Relaxed structures: MgPd2Au5

In MgPd2Au5, one Au atom in 20 (site 3 of 3) was replaced by Zn or Cd. All runs used one cell of 32 atoms, in which the atoms and the lattice relaxed.

MgPd2Au5 (Pbam), relaxed in HISS:
{"group": "Pbam", "cell": {"a": 5.759, "b": 11.513, "c": 4.031}, "sites": [["Au", "2c", 0, 0.5, 0], ["Au", "4g", 0.0065, 0.7535, 0], ["Au", "4h", 0.2441, 0.3749, 0.5], ["Mg", "2a", 0, 0, 0], ["Pd", "4h", 0.2416, 0.1212, 0.5]]}

Zn substituting for Au (site 3 of 3) in MgPd2Au5 (Pbam), 1 in 20, relaxed in r2SCAN:
32
Lattice="-5.706 0.0343 -4.0709 5.706 -0.0343 -4.0709 0.0687 -11.4109 0" pbc="T T T"
Au 0.041 -2.757 -8.114
Pd 1.429 -10.178 -6.106
Au -1.373 -9.995 -6.106
Pd -1.382 -7.103 -6.106
Au 1.49 -7.116 -6.106
Au -1.407 -4.285 -6.106
Pd 1.456 -4.256 -6.106
Zn 1.507 -1.511 -6.106
Pd -1.305 -1.361 -6.106
Au -5.64 -8.572 -4.061
Au 0.066 -8.606 -4.08
Au -2.802 -8.502 -4.06
Au 2.904 -8.537 -4.082
Au -5.66 -5.658 -4.068
Mg -2.811 -5.686 -4.07
Au 0.046 -5.693 -4.074
Mg 2.895 -5.72 -4.072
Au -2.829 -2.868 -4.073
Au 2.877 -2.902 -4.069
Au 0.041 -2.757 -4.099
Au -2.901 -0.011 -4.063
Au 2.805 -0.045 -4.079
Mg 0.021 -11.388 -4.02
Au -1.39 -9.993 -2.035
Pd 1.476 -10.002 -2.035
Pd -1.375 -7.104 -2.035
Au 1.492 -7.106 -2.035
Au -1.405 -4.292 -2.035
Pd 1.456 -4.288 -2.035
Pd -1.473 -1.414 -2.035
Au 1.418 -1.408 -2.035
Mg 0.021 -11.388 -0.051

Zn substituting for Au (site 3 of 3) in MgPd2Au5 (Pbam), 1 in 20, relaxed in PBEsol:
32
Lattice="-5.6569 0.0267 -4.0376 5.6569 -0.0267 -4.0376 0.0535 -11.3184 0" pbc="T T T"
Au 0.042 -8.526 -8.068
Au 0.043 -2.75 -8.051
Pd 1.411 -10.058 -6.056
Au -1.379 -9.912 -6.056
Pd -1.384 -7.052 -6.056
Au 1.456 -7.069 -6.056
Au -1.39 -4.246 -6.056
Pd 1.441 -4.224 -6.056
Zn 1.495 -1.494 -6.056
Pd -1.311 -1.363 -6.056
Au 0.043 -2.75 -4.062
Mg 0.012 -11.299 -3.994
Au 0.042 -8.526 -4.045
Au 2.859 -8.474 -4.046
Au -2.798 -8.447 -4.029
Mg 2.861 -5.67 -4.039
Au -5.62 -5.621 -4.035
Mg -2.796 -5.644 -4.036
Au 0.037 -5.648 -4.04
Au 2.856 -2.867 -4.036
Au -2.801 -2.84 -4.039
Au -2.871 -0.011 -4.028
Au 2.785 -0.037 -4.047
Au -1.395 -9.909 -2.019
Pd 1.449 -9.917 -2.019
Pd -1.377 -7.052 -2.019
Au 1.459 -7.055 -2.019
Au -1.39 -4.251 -2.019
Pd 1.44 -4.249 -2.019
Pd -1.449 -1.406 -2.019
Au 1.418 -1.402 -2.019
Mg 0.012 -11.299 -0.044

Zn substituting for Au (site 3 of 3) in MgPd2Au5 (Pbam), 1 in 20, relaxed in HSE06:
32
Lattice="-5.7199 0.0492 -4.0717 5.7199 -0.0492 -4.0717 0.0986 -11.4346 0" pbc="T T T"
Pd 1.433 -10.207 -6.108
Au -1.376 -9.997 -6.108
Au 1.483 -7.15 -6.108
Pd -1.398 -7.102 -6.108
Au -1.368 -4.278 -6.108
Pd 1.501 -4.282 -6.108
Zn 1.542 -1.529 -6.108
Pd -1.272 -1.349 -6.108
Au 5.776 -8.663 -4.064
Au 0.056 -8.614 -4.08
Au 2.902 -8.572 -4.082
Au -2.818 -8.522 -4.062
Au -5.659 -5.657 -4.07
Mg -2.803 -5.692 -4.072
Au 0.061 -5.706 -4.074
Mg 2.917 -5.741 -4.072
Au -2.798 -2.859 -4.08
Au 2.922 -2.908 -4.064
Au 0.075 -2.778 -4.094
Au -2.904 0 -4.065
Au 2.816 -0.05 -4.078
Mg 0.049 -11.408 -4.014
Au -5.644 -2.729 -4.049
Au -1.396 -9.993 -2.036
Pd 1.475 -10.041 -2.036
Pd -1.391 -7.102 -2.036
Au 1.484 -7.142 -2.036
Au -1.371 -4.281 -2.036
Pd 1.501 -4.317 -2.036
Pd -1.442 -1.398 -2.036
Au 1.455 -1.431 -2.036
Mg 0.049 -11.408 -0.058

Zn substituting for Au (site 3 of 3) in MgPd2Au5 (Pbam), 1 in 20, relaxed in HISS:
32
Lattice="-5.7188 0.0569 -4.0662 5.7188 -0.0569 -4.0662 0.1139 -11.4284 0" pbc="T T T"
Pd 1.429 -10.213 -6.099
Au -1.382 -9.982 -6.099
Au 1.475 -7.156 -6.099
Pd -1.405 -7.088 -6.099
Au -1.344 -4.266 -6.099
Pd 1.524 -4.286 -6.099
Zn 1.562 -1.537 -6.099
Pd -1.248 -1.339 -6.099
Au 5.766 -8.663 -4.058
Au 0.048 -8.606 -4.074
Au 2.893 -8.575 -4.077
Au -2.826 -8.518 -4.055
Mg -2.794 -5.685 -4.066
Au 0.069 -5.703 -4.068
Mg 2.925 -5.742 -4.066
Au -5.65 -5.646 -4.064
Au -2.774 -2.85 -4.075
Au 2.944 -2.907 -4.057
Au 0.098 -2.779 -4.089
Au 2.815 -0.054 -4.074
Au -2.904 0.002 -4.059
Mg 0.063 -11.402 -4.007
Au -5.62 -2.723 -4.043
Au -1.4 -9.977 -2.033
Pd 1.471 -10.045 -2.033
Pd -1.398 -7.088 -2.033
Au 1.476 -7.149 -2.033
Au -1.347 -4.268 -2.033
Pd 1.523 -4.325 -2.033
Pd -1.425 -1.388 -2.033
Au 1.475 -1.44 -2.033
Mg 0.063 -11.402 -0.059

Cd substituting for Au (site 3 of 3) in MgPd2Au5 (Pbam), 1 in 20, relaxed in r2SCAN:
32
Lattice="-5.7309 0.0211 -4.0788 5.7309 -0.0211 -4.0788 0.0423 -11.4569 0" pbc="T T T"
Pd 1.439 -10.12 -6.118
Au -1.368 -10.037 -6.118
Au 1.481 -7.155 -6.118
Pd -1.399 -7.138 -6.118
Au -1.413 -4.318 -6.118
Pd 1.45 -4.33 -6.118
Cd 1.48 -1.488 -6.118
Pd -1.367 -1.383 -6.118
Au 2.884 -11.465 -4.062
Au -2.847 -11.444 -4.096
Au -5.681 -8.612 -4.08
Au 0.05 -8.633 -4.077
Au 2.908 -8.553 -4.078
Au -2.823 -8.532 -4.08
Mg -2.84 -5.724 -4.083
Au 0.026 -5.728 -4.076
Mg 2.891 -5.745 -4.074
Au -2.852 -2.909 -4.104
Au 2.879 -2.93 -4.053
Au 0.003 -2.802 -4.067
Mg -0.007 -11.417 -4.006
Au -1.419 -10.026 -2.039
Pd 1.468 -10.032 -2.039
Pd -1.403 -7.137 -2.039
Au 1.484 -7.134 -2.039
Au -1.446 -4.324 -2.039
Pd 1.447 -4.318 -2.039
Pd -1.441 -1.412 -2.039
Au 1.426 -1.408 -2.039
Mg -0.007 -11.417 -0.073
Au 0.026 -5.728 -0.003
Au 0.003 -2.802 -0.012

Cd substituting for Au (site 3 of 3) in MgPd2Au5 (Pbam), 1 in 20, relaxed in PBEsol:
32
Lattice="-5.6803 0.014 -4.0464 5.6803 -0.014 -4.0464 0.028 -11.3594 0" pbc="T T T"
Pd 1.418 -10.012 -6.07
Au -1.378 -9.947 -6.07
Pd -1.4 -7.083 -6.07
Au 1.447 -7.099 -6.07
Au -1.397 -4.276 -6.07
Pd 1.434 -4.287 -6.07
Cd 1.464 -1.466 -6.07
Pd -1.366 -1.383 -6.07
Au -2.831 -11.349 -4.062
Mg -2.824 -5.678 -4.05
Au -2.822 -2.878 -4.069
Au 2.85 -11.363 -4.03
Mg -0.014 -11.325 -3.983
Au 0.027 -8.551 -4.044
Au -5.653 -8.537 -4.048
Au -2.819 -8.473 -4.048
Au 2.862 -8.486 -4.045
Au 0.018 -5.68 -4.043
Mg 2.857 -5.692 -4.043
Au 2.858 -2.892 -4.024
Au 0.009 -2.793 -4.035
Au -1.422 -9.938 -2.023
Pd 1.442 -9.943 -2.023
Pd -1.403 -7.082 -2.023
Au 1.45 -7.08 -2.023
Au -1.428 -4.281 -2.023
Pd 1.432 -4.276 -2.023
Pd -1.423 -1.407 -2.023
Au 1.423 -1.403 -2.023
Mg -0.014 -11.325 -0.064
Au 0.018 -5.68 -0.003
Au 0.009 -2.793 -0.012

Cd substituting for Au (site 3 of 3) in MgPd2Au5 (Pbam), 1 in 20, relaxed in HSE06:
32
Lattice="-5.7459 0.0295 -4.0763 5.7459 -0.0295 -4.0763 0.0591 -11.4816 0" pbc="T T T"
Pd 1.43 -10.156 -6.114
Au -1.387 -10.037 -6.114
Au 1.464 -7.187 -6.114
Pd -1.424 -7.137 -6.114
Pd 1.491 -4.351 -6.114
Au -1.378 -4.311 -6.114
Cd 1.514 -1.504 -6.114
Pd -1.335 -1.371 -6.114
Au -2.833 -11.463 -4.097
Au 2.913 -11.492 -4.056
Au 5.775 -8.671 -4.079
Au -2.851 -8.556 -4.077
Au 0.029 -8.642 -4.074
Au 2.895 -8.586 -4.076
Mg 2.906 -5.762 -4.071
Mg -2.84 -5.733 -4.081
Au 0.035 -5.742 -4.073
Au -2.824 -2.901 -4.106
Au 0.037 -2.823 -4.06
Mg 0.01 -11.44 -4.003
Au 2.922 -2.931 -4.046
Pd 1.455 -10.07 -2.038
Au -1.436 -10.031 -2.038
Au 1.467 -7.169 -2.038
Pd -1.428 -7.137 -2.038
Au -1.416 -4.316 -2.038
Pd 1.488 -4.345 -2.038
Pd -1.415 -1.4 -2.038
Au 1.46 -1.429 -2.038
Mg 0.01 -11.44 -0.073
Au 0.035 -5.742 -0.004
Au 0.037 -2.823 -0.016

Cd substituting for Au (site 3 of 3) in MgPd2Au5 (Pbam), 1 in 20, relaxed in HISS:
32
Lattice="-5.7445 0.0377 -4.0717 5.7445 -0.0377 -4.0717 0.0755 -11.4751 0" pbc="T T T"
Pd 1.426 -10.165 -6.108
Au -1.391 -10.019 -6.108
Au 1.455 -7.193 -6.108
Pd -1.431 -7.123 -6.108
Pd 1.513 -4.355 -6.108
Au -1.354 -4.298 -6.108
Cd 1.534 -1.513 -6.108
Pd -1.31 -1.359 -6.108
Au -2.814 -11.453 -4.093
Au 2.93 -11.49 -4.051
Au 5.767 -8.672 -4.075
Au -2.858 -8.551 -4.071
Au 0.022 -8.634 -4.069
Au 2.887 -8.589 -4.072
Mg 2.914 -5.763 -4.067
Mg -2.831 -5.725 -4.077
Au 0.043 -5.738 -4.068
Au -2.8 -2.891 -4.103
Au -5.684 -2.788 -4.088
Au 0.06 -2.825 -4.055
Mg 0.027 -11.433 -3.998
Au 2.945 -2.929 -4.041
Pd 1.452 -10.075 -2.036
Au -1.438 -10.017 -2.036
Au 1.46 -7.176 -2.036
Pd -1.434 -7.124 -2.036
Pd 1.511 -4.352 -2.036
Au -1.393 -4.303 -2.036
Pd -1.398 -1.39 -2.036
Au 1.479 -1.439 -2.036
Mg 0.027 -11.433 -0.073
Au 0.043 -5.738 -0.004
